Relaxed structures: CdHgSTe

Biaxial strain was applied to CdHgSTe in the (10-10) plane. Positive strain is tensile. Indices refer to the conventional cell of the ordered crystal (R3m). The atoms and the rest of the lattice relaxed, so that the only stress is the imposed one.

CdHgSTe (R3m), relaxed in r2SCAN+D3(BJ)-ATM (our DFT code):
{"group": "R3m", "cell": {"a": 4.389, "c": 42.991}, "sites": [["Cd", "3a", 0, 0, 0.2414], ["Cd", "3a", 0, 0, 0.5004], ["Hg", "3a", 0, 0, 0.7583], ["Hg", "3a", 0, 0, 0.9991], ["S", "3a", 0, 0, 0.1827], ["S", "3a", 0, 0, 0.4414], ["Te", "3a", 0, 0, 0.6925], ["Te", "3a", 0, 0, 0.9342]]}

CdHgSTe (R3m), relaxed in HSE06 (our DFT code):
{"group": "R3m", "cell": {"a": 4.41, "c": 43.185}, "sites": [["Cd", "3a", 0, 0, 0.2418], ["Cd", "3a", 0, 0, 0.5003], ["Hg", "3a", 0, 0, 0.7574], ["Hg", "3a", 0, 0, 0.9993], ["S", "3a", 0, 0, 0.1831], ["S", "3a", 0, 0, 0.4413], ["Te", "3a", 0, 0, 0.6921], ["Te", "3a", 0, 0, 0.9346]]}

CdHgSTe (R3m), relaxed in HISS (our DFT code):
{"group": "R3m", "cell": {"a": 4.382, "c": 42.89}, "sites": [["Cd", "3a", 0, 0, 0.2419], ["Cd", "3a", 0, 0, 0.5003], ["Hg", "3a", 0, 0, 0.7572], ["Hg", "3a", 0, 0, 0.9994], ["S", "3a", 0, 0, 0.1831], ["S", "3a", 0, 0, 0.4412], ["Te", "3a", 0, 0, 0.6921], ["Te", "3a", 0, 0, 0.9347]]}

CdHgSTe (R3m), relaxed in rev-vdW-DF2 (CP2K):
{"group": "R3m", "cell": {"a": 4.451, "c": 43.666}, "sites": [["Cd", "3a", 0, 0, 0.4997], ["Cd", "3a", 0, 0, 0.7589], ["Hg", "3a", 0, 0, 0.0011], ["Hg", "3a", 0, 0, 0.241], ["S", "3a", 0, 0, 0.5584], ["S", "3a", 0, 0, 0.8175], ["Te", "3a", 0, 0, 0.0662], ["Te", "3a", 0, 0, 0.3072]]}

CdHgSTe (R3m), -1.2% biaxial strain in the (10-10) plane, relaxed in r2SCAN (our DFT code):
{"group": "Cm", "cell": {"a": 7.743, "b": 4.357, "c": 14.417, "beta": 99.54}, "sites": [["Cd", "2a", 0.2587, 0.5, 0.2753], ["Cd", "2a", 0.4987, 0, 0.4981], ["Hg", "2a", 0.006, 0, 0.0018], ["Hg", "2a", 0.2407, 0, 0.7243], ["S", "2a", 0.0568, 0.5, 0.6764], ["S", "2a", 0.3152, 0.5, 0.4529], ["Te", "2a", 0.064, 0, 0.1981], ["Te", "2a", 0.3098, 0, 0.9232]]}

CdHgSTe (R3m), -1.2% biaxial strain in the (10-10) plane, relaxed in PBEsol (our DFT code):
{"group": "Cm", "cell": {"a": 7.667, "b": 4.311, "c": 14.305, "beta": 99.53}, "sites": [["Cd", "2a", 0.2592, 0.5, 0.2759], ["Cd", "2a", 0.4986, 0, 0.4982], ["Hg", "2a", 0.0061, 0, 0.002], ["Hg", "2a", 0.2408, 0, 0.7232], ["S", "2a", 0.0569, 0.5, 0.6768], ["S", "2a", 0.315, 0.5, 0.4532], ["Te", "2a", 0.0639, 0, 0.1979], ["Te", "2a", 0.3095, 0, 0.9227]]}

CdHgSTe (R3m), -1.2% biaxial strain in the (10-10) plane, relaxed in HSE06 (our DFT code):
{"group": "Cm", "cell": {"a": 7.732, "b": 4.357, "c": 14.423, "beta": 99.58}, "sites": [["Cd", "2a", 0.2588, 0.5, 0.2742], ["Cd", "2a", 0.4988, 0, 0.4985], ["Hg", "2a", 0.0053, 0, 0.0013], ["Hg", "2a", 0.2407, 0, 0.7266], ["S", "2a", 0.0569, 0.5, 0.6767], ["S", "2a", 0.3152, 0.5, 0.4517], ["Te", "2a", 0.0642, 0, 0.197], ["Te", "2a", 0.31, 0, 0.924]]}

CdHgSTe (R3m), -1.2% biaxial strain in the (10-10) plane, relaxed in HISS (our DFT code):
{"group": "Cm", "cell": {"a": 7.68, "b": 4.33, "c": 14.324, "beta": 99.61}, "sites": [["Cd", "2a", 0.2586, 0.5, 0.274], ["Cd", "2a", 0.4989, 0, 0.4985], ["Hg", "2a", 0.0051, 0, 0.001], ["Hg", "2a", 0.2409, 0, 0.7272], ["S", "2a", 0.0571, 0.5, 0.6769], ["S", "2a", 0.3152, 0.5, 0.4518], ["Te", "2a", 0.0641, 0, 0.1967], ["Te", "2a", 0.3101, 0, 0.924]]}

CdHgSTe (R3m), -1.2% biaxial strain in the (10-10) plane, relaxed in rev-vdW-DF2 (CP2K):
{"group": "Cm", "cell": {"a": 7.821, "b": 4.398, "c": 14.58, "beta": 99.48}, "sites": [["Cd", "2a", 0.2586, 0.5, 0.2765], ["Cd", "2a", 0.4976, 0, 0.4982], ["Hg", "2a", 0.009, 0, 0.0027], ["Hg", "2a", 0.2391, 0, 0.7218], ["S", "2a", 0.0557, 0.5, 0.676], ["S", "2a", 0.3145, 0.5, 0.4537], ["Te", "2a", 0.0639, 0, 0.1994], ["Te", "2a", 0.3117, 0, 0.9219]]}

CdHgSTe (R3m), -2.4% biaxial strain in the (10-10) plane, relaxed in r2SCAN (our DFT code):
{"group": "Cm", "cell": {"a": 7.845, "b": 4.304, "c": 14.217, "beta": 99.09}, "sites": [["Cd", "2a", 0.2582, 0.5, 0.2752], ["Cd", "2a", 0.4974, 0, 0.4974], ["Hg", "2a", 0.0128, 0, 0.0009], ["Hg", "2a", 0.239, 0, 0.7226], ["S", "2a", 0.0545, 0.5, 0.6773], ["S", "2a", 0.3127, 0.5, 0.4544], ["Te", "2a", 0.0616, 0, 0.1989], ["Te", "2a", 0.3137, 0, 0.9233]]}

CdHgSTe (R3m), -2.4% biaxial strain in the (10-10) plane, relaxed in PBEsol (our DFT code):
{"group": "Cm", "cell": {"a": 7.767, "b": 4.259, "c": 14.106, "beta": 99.04}, "sites": [["Cd", "2a", 0.2589, 0.5, 0.2757], ["Cd", "2a", 0.4971, 0, 0.4974], ["Hg", "2a", 0.0123, 0, 0.0012], ["Hg", "2a", 0.2396, 0, 0.7218], ["S", "2a", 0.0547, 0.5, 0.6776], ["S", "2a", 0.3125, 0.5, 0.4546], ["Te", "2a", 0.0619, 0, 0.1988], ["Te", "2a", 0.3131, 0, 0.9229]]}

CdHgSTe (R3m), -2.4% biaxial strain in the (10-10) plane, relaxed in HSE06 (our DFT code):
{"group": "Cm", "cell": {"a": 7.83, "b": 4.304, "c": 14.224, "beta": 99.15}, "sites": [["Cd", "2a", 0.259, 0.5, 0.2739], ["Cd", "2a", 0.4979, 0, 0.4977], ["Hg", "2a", 0.0109, 0, 0.0005], ["Hg", "2a", 0.2381, 0, 0.7257], ["S", "2a", 0.0549, 0.5, 0.6774], ["S", "2a", 0.3134, 0.5, 0.4529], ["Te", "2a", 0.0628, 0, 0.1978], ["Te", "2a", 0.313, 0, 0.9242]]}

CdHgSTe (R3m), -2.4% biaxial strain in the (10-10) plane, relaxed in HISS (our DFT code):
{"group": "Cm", "cell": {"a": 7.778, "b": 4.278, "c": 14.127, "beta": 99.17}, "sites": [["Cd", "2a", 0.2589, 0.5, 0.2737], ["Cd", "2a", 0.4982, 0, 0.4976], ["Hg", "2a", 0.0109, 0, 0.0001], ["Hg", "2a", 0.2377, 0, 0.7262], ["S", "2a", 0.0549, 0.5, 0.6775], ["S", "2a", 0.3134, 0.5, 0.453], ["Te", "2a", 0.0627, 0, 0.1975], ["Te", "2a", 0.3133, 0, 0.9243]]}

CdHgSTe (R3m), -2.4% biaxial strain in the (10-10) plane, relaxed in rev-vdW-DF2 (CP2K):
{"group": "Cm", "cell": {"a": 7.925, "b": 4.344, "c": 14.377, "beta": 99.01}, "sites": [["Cd", "2a", 0.2586, 0.5, 0.2764], ["Cd", "2a", 0.4961, 0, 0.4975], ["Hg", "2a", 0.0141, 0, 0.0017], ["Hg", "2a", 0.2386, 0, 0.7203], ["S", "2a", 0.054, 0.5, 0.6768], ["S", "2a", 0.312, 0.5, 0.4551], ["Te", "2a", 0.0622, 0, 0.2002], ["Te", "2a", 0.3144, 0, 0.9219]]}

CdHgSTe (R3m), -3.6% biaxial strain in the (10-10) plane, relaxed in r2SCAN (our DFT code):
{"group": "Cm", "cell": {"a": 7.948, "b": 4.251, "c": 14.023, "beta": 98.69}, "sites": [["Cd", "2a", 0.2569, 0.5, 0.2751], ["Cd", "2a", 0.4962, 0, 0.4966], ["Hg", "2a", 0.0193, 0, 0], ["Hg", "2a", 0.2387, 0, 0.7208], ["S", "2a", 0.053, 0.5, 0.6783], ["S", "2a", 0.3103, 0.5, 0.4559], ["Te", "2a", 0.0584, 0, 0.1998], ["Te", "2a", 0.3171, 0, 0.9234]]}

CdHgSTe (R3m), -3.6% biaxial strain in the (10-10) plane, relaxed in PBEsol (our DFT code):
{"group": "Cm", "cell": {"a": 7.868, "b": 4.207, "c": 13.912, "beta": 98.63}, "sites": [["Cd", "2a", 0.2578, 0.5, 0.2756], ["Cd", "2a", 0.4959, 0, 0.4966], ["Hg", "2a", 0.0187, 0, 0.0003], ["Hg", "2a", 0.2391, 0, 0.7204], ["S", "2a", 0.0529, 0.5, 0.6784], ["S", "2a", 0.31, 0.5, 0.4561], ["Te", "2a", 0.0589, 0, 0.1997], ["Te", "2a", 0.3167, 0, 0.923]]}

CdHgSTe (R3m), -3.6% biaxial strain in the (10-10) plane, relaxed in r2SCAN+D3(BJ)-ATM (our DFT code):
{"group": "Cm", "cell": {"a": 7.919, "b": 4.231, "c": 13.962, "beta": 98.65}, "sites": [["Cd", "2a", 0.2558, 0.5, 0.2754], ["Cd", "2a", 0.4962, 0, 0.4963], ["Hg", "2a", 0.0212, 0, 0], ["Hg", "2a", 0.2385, 0, 0.7204], ["S", "2a", 0.0525, 0.5, 0.6784], ["S", "2a", 0.31, 0.5, 0.4564], ["Te", "2a", 0.0571, 0, 0.1999], ["Te", "2a", 0.3186, 0, 0.9231]]}

CdHgSTe (R3m), -3.6% biaxial strain in the (10-10) plane, relaxed in HSE06 (our DFT code):
{"group": "Cm", "cell": {"a": 7.93, "b": 4.251, "c": 14.028, "beta": 98.72}, "sites": [["Cd", "2a", 0.2587, 0.5, 0.2736], ["Cd", "2a", 0.4968, 0, 0.4968], ["Hg", "2a", 0.0171, 0, 0.9995], ["Hg", "2a", 0.2359, 0, 0.7248], ["S", "2a", 0.053, 0.5, 0.6781], ["S", "2a", 0.3112, 0.5, 0.4542], ["Te", "2a", 0.0606, 0, 0.1985], ["Te", "2a", 0.3166, 0, 0.9245]]}

CdHgSTe (R3m), -3.6% biaxial strain in the (10-10) plane, relaxed in HISS (our DFT code):
{"group": "Cm", "cell": {"a": 7.878, "b": 4.225, "c": 13.933, "beta": 98.74}, "sites": [["Cd", "2a", 0.2585, 0.5, 0.2733], ["Cd", "2a", 0.4971, 0, 0.4968], ["Hg", "2a", 0.0171, 0, 0.9992], ["Hg", "2a", 0.2356, 0, 0.7253], ["S", "2a", 0.0531, 0.5, 0.6782], ["S", "2a", 0.3113, 0.5, 0.4542], ["Te", "2a", 0.0605, 0, 0.1983], ["Te", "2a", 0.3168, 0, 0.9246]]}

CdHgSTe (R3m), -3.6% biaxial strain in the (10-10) plane, relaxed in rev-vdW-DF2 (CP2K):
{"group": "Cm", "cell": {"a": 8.03, "b": 4.291, "c": 14.179, "beta": 98.58}, "sites": [["Cd", "2a", 0.2574, 0.5, 0.2762], ["Cd", "2a", 0.4951, 0, 0.4967], ["Hg", "2a", 0.0208, 0, 0.0009], ["Hg", "2a", 0.2374, 0, 0.7188], ["S", "2a", 0.0518, 0.5, 0.6777], ["S", "2a", 0.3098, 0.5, 0.4567], ["Te", "2a", 0.0592, 0, 0.2011], ["Te", "2a", 0.3185, 0, 0.922]]}

CdHgSTe (R3m), -3.6% biaxial strain in the (10-10) plane, other dimensions held, relaxed in r2SCAN (our DFT code):
{"group": "Cm", "cell": {"a": 7.639, "b": 4.251, "c": 14.105, "beta": 100.4}, "sites": [["Cd", "2a", 0.2575, 0.5, 0.2768], ["Cd", "2a", 0.4982, 0, 0.4969], ["Hg", "2a", 0.0091, 0, 0.0016], ["Hg", "2a", 0.2465, 0, 0.721], ["S", "2a", 0.0588, 0.5, 0.6774], ["S", "2a", 0.313, 0.5, 0.4559], ["Te", "2a", 0.0587, 0, 0.1986], ["Te", "2a", 0.3083, 0, 0.9218]]}

CdHgSTe (R3m), -3.6% biaxial strain in the (10-10) plane, other dimensions held, relaxed in PBEsol (our DFT code):
{"group": "Cm", "cell": {"a": 7.558, "b": 4.207, "c": 13.995, "beta": 100.37}, "sites": [["Cd", "2a", 0.0014, 0.5, 0.5033], ["Cd", "2a", 0.2408, 0, 0.7225], ["Hg", "2a", 0.2541, 0.5, 0.2798], ["Hg", "2a", 0.4922, 0.5, 0.998], ["S", "2a", 0.1867, 0, 0.5437], ["S", "2a", 0.4415, 0, 0.3227], ["Te", "2a", 0.1932, 0.5, 0.0788], ["Te", "2a", 0.4401, 0.5, 0.8013]]}

CdHgSTe (R3m), -3.6% biaxial strain in the (10-10) plane, other dimensions held, relaxed in HSE06 (our DFT code):
{"group": "Cm", "cell": {"a": 7.638, "b": 4.251, "c": 14.108, "beta": 100.4}, "sites": [["Cd", "2a", 0.0017, 0.5, 0.503], ["Cd", "2a", 0.2437, 0, 0.7247], ["Hg", "2a", 0.2537, 0.5, 0.2758], ["Hg", "2a", 0.4903, 0.5, 0.9988], ["S", "2a", 0.1871, 0, 0.5456], ["S", "2a", 0.4417, 0, 0.3226], ["Te", "2a", 0.1901, 0.5, 0.077], ["Te", "2a", 0.4417, 0.5, 0.8024]]}

CdHgSTe (R3m), -3.6% biaxial strain in the (10-10) plane, other dimensions held, relaxed in HISS (our DFT code):
{"group": "Cm", "cell": {"a": 7.591, "b": 4.225, "c": 14.012, "beta": 100.4}, "sites": [["Cd", "2a", 0.0016, 0.5, 0.5029], ["Cd", "2a", 0.2439, 0, 0.725], ["Hg", "2a", 0.2536, 0.5, 0.2754], ["Hg", "2a", 0.4902, 0.5, 0.9992], ["S", "2a", 0.1872, 0, 0.5455], ["S", "2a", 0.4418, 0, 0.3223], ["Te", "2a", 0.1898, 0.5, 0.077], ["Te", "2a", 0.4419, 0.5, 0.8028]]}

CdHgSTe (R3m), -3.6% biaxial strain in the (10-10) plane, other dimensions held, relaxed in rev-vdW-DF2 (CP2K):
{"group": "Cm", "cell": {"a": 7.71, "b": 4.291, "c": 14.266, "beta": 100.38}, "sites": [["Cd", "2a", 0.0013, 0.5, 0.5033], ["Cd", "2a", 0.2434, 0, 0.7218], ["Hg", "2a", 0.2538, 0.5, 0.2812], ["Hg", "2a", 0.4905, 0.5, 0.9976], ["S", "2a", 0.1862, 0, 0.5431], ["S", "2a", 0.4409, 0, 0.3234], ["Te", "2a", 0.1919, 0.5, 0.0796], ["Te", "2a", 0.4421, 0.5, 0.8]]}
